Relaxed structures: Ge4Se3Te

One point defect at a time was put into Ge4Se3Te: Se vacancy (site 1 of 3); Se-on-Te antisite. The perfect cell has 32 atoms. Its lattice was held, and the atoms relaxed.

A neutral Se vacancy (site 1 of 3) in Ge4Se3Te (Pm), 32-atom cell, relaxed in r2SCAN+rVV10 (VASP):
31
Lattice="9.1712 0 -0.0209 4.5856 -7.7785 -0.0105 -4.561 0 -11.1353" pbc="T T T"
Ge 5.164 -5.834 -9.884
Ge 0.6 -1.947 -9.89
Ge 5.185 -1.942 -9.9
Ge 0.58 -5.834 -9.832
Se 6.853 -7.762 -9.629
Se 2.274 -3.889 -9.587
Se 6.853 -3.906 -9.629
Se -2.311 0 -9.576
Te 4.554 -5.834 -7.189
Te -0.019 -1.944 -7.182
Te 4.566 -1.945 -7.193
Ge 7.264 -7.77 -7.109
Te 9.171 -5.834 -7.146
Ge 2.658 -3.889 -7.069
Ge 7.264 -3.897 -7.109
Ge -1.928 0 -7.059
Ge 6.319 -5.834 -4.166
Ge 1.8 -1.947 -4.064
Ge 6.385 -1.942 -4.075
Se 4.639 -7.773 -3.836
Se 9.437 -7.709 -3.815
Ge 2.115 -5.834 -3.753
Se 9.437 -3.959 -3.815
Se 4.639 -3.894 -3.836
Se 7.022 -5.834 -1.705
Se 2.413 -1.975 -1.614
Se 6.999 -1.915 -1.624
Ge 12.906 -7.468 -1.529
Ge 3.735 -4.2 -1.508
Ge 8.707 -3.888 -1.388
Ge 4.121 -0.001 -1.377

A neutral Se vacancy (site 1 of 3) in Ge4Se3Te (Pm), 32-atom cell, relaxed in rev-vdW-DF2 (VASP):
31
Lattice="8.8737 0 -0.0227 4.4369 -7.9516 -0.0113 -4.4111 0 -11.1984" pbc="T T T"
Ge 5.011 -1.989 -9.957
Ge 0.546 -5.964 -9.894
Ge 5.002 -5.964 -9.95
Ge 0.574 -1.987 -9.946
Se 2.269 -7.949 -9.682
Se 6.715 -7.937 -9.703
Se 2.269 -3.978 -9.682
Se 6.715 -3.991 -9.703
Te 4.475 -5.964 -7.209
Te 8.957 -5.964 -7.152
Te 0.058 -1.983 -7.179
Te 4.495 -1.993 -7.191
Ge 2.551 -7.949 -7.12
Ge 7.022 -7.946 -7.141
Ge 2.551 -3.978 -7.12
Ge 7.022 -3.982 -7.141
Ge 6.121 -5.964 -4.2
Ge 1.75 -2.022 -4.097
Ge 6.187 -1.954 -4.108
Se 9.037 -7.881 -3.886
Se 4.406 -3.975 -3.915
Se 9.037 -4.047 -3.886
Se -0.031 -0.001 -3.903
Ge 2.048 -5.964 -3.725
Se 6.689 -5.964 -1.68
Se 2.252 -2.037 -1.583
Se 6.689 -1.938 -1.594
Ge 12.545 -7.674 -1.512
Ge 3.671 -4.253 -1.49
Ge 8.415 -3.972 -1.402
Ge 3.978 -0.004 -1.39

A neutral Se-on-Te antisite in Ge4Se3Te (Pm), 32-atom cell, relaxed in r2SCAN+rVV10 (VASP):
32
Lattice="9.1712 0 -0.0209 4.5856 -7.7785 -0.0105 -4.561 0 -11.1353" pbc="T T T"
Ge 0.628 -5.834 -9.875
Ge 5.197 -1.934 -9.858
Ge 5.115 -5.834 -9.793
Ge 0.611 -1.955 -9.847
Se 2.304 -7.772 -9.571
Se 2.304 -3.896 -9.571
Se 6.822 -7.765 -9.547
Se 6.822 -3.903 -9.547
Se 4.525 -5.834 -7.283
Te 9.151 -5.834 -7.192
Te -0.012 -1.948 -7.153
Te 4.573 -1.941 -7.163
Ge 2.773 -7.672 -7.065
Ge 2.773 -3.996 -7.065
Ge 7.249 -3.89 -7.041
Ge 2.663 0 -7.03
Ge 1.757 -5.834 -4.12
Ge 6.352 -5.834 -4.136
Ge 1.762 -1.944 -4.116
Ge 6.348 -1.945 -4.126
Se 4.668 -7.772 -3.872
Se 4.668 -3.896 -3.872
Se 9.25 -3.886 -3.86
Se 4.664 -0.004 -3.849
Se 6.973 -5.834 -1.657
Se 11.555 -5.834 -1.658
Se 2.387 -1.945 -1.634
Se 6.973 -1.944 -1.644
Ge 4.069 -7.775 -1.389
Ge 4.069 -3.893 -1.389
Ge 8.656 -3.888 -1.382
Ge 4.07 -0.001 -1.371

A neutral Se-on-Te antisite in Ge4Se3Te (Pm), 32-atom cell, relaxed in rev-vdW-DF2 (VASP):
32
Lattice="8.8737 0 -0.0227 4.4369 -7.9516 -0.0113 -4.4111 0 -11.1984" pbc="T T T"
Ge 0.609 -5.964 -9.936
Ge 0.588 -1.999 -9.909
Ge 5.024 -1.977 -9.921
Ge 4.944 -5.964 -9.848
Se 2.308 -7.945 -9.649
Se 6.675 -7.941 -9.63
Se 2.308 -3.983 -9.649
Se 6.675 -3.986 -9.63
Se 4.464 -5.964 -7.282
Te 8.922 -5.964 -7.203
Te 0.056 -2.013 -7.16
Te 4.493 -1.963 -7.171
Ge 2.68 -7.855 -7.095
Ge 6.988 -7.94 -7.079
Ge 2.68 -4.073 -7.095
Ge 6.988 -3.988 -7.079
Ge 6.151 -5.964 -4.169
Ge 6.152 -1.988 -4.152
Ge 1.71 -5.964 -4.144
Ge 1.715 -1.988 -4.14
Se 4.439 -7.947 -3.939
Se 4.439 -3.98 -3.939
Se 8.874 -3.973 -3.931
Se 4.437 -0.003 -3.92
Se 6.679 -5.964 -1.636
Se 11.106 -5.964 -1.627
Se 2.239 -1.988 -1.6
Se 6.676 -1.988 -1.612
Ge 3.949 -7.948 -1.403
Ge 3.949 -3.979 -1.403
Ge 8.393 -3.975 -1.401
Ge 3.956 0 -1.389
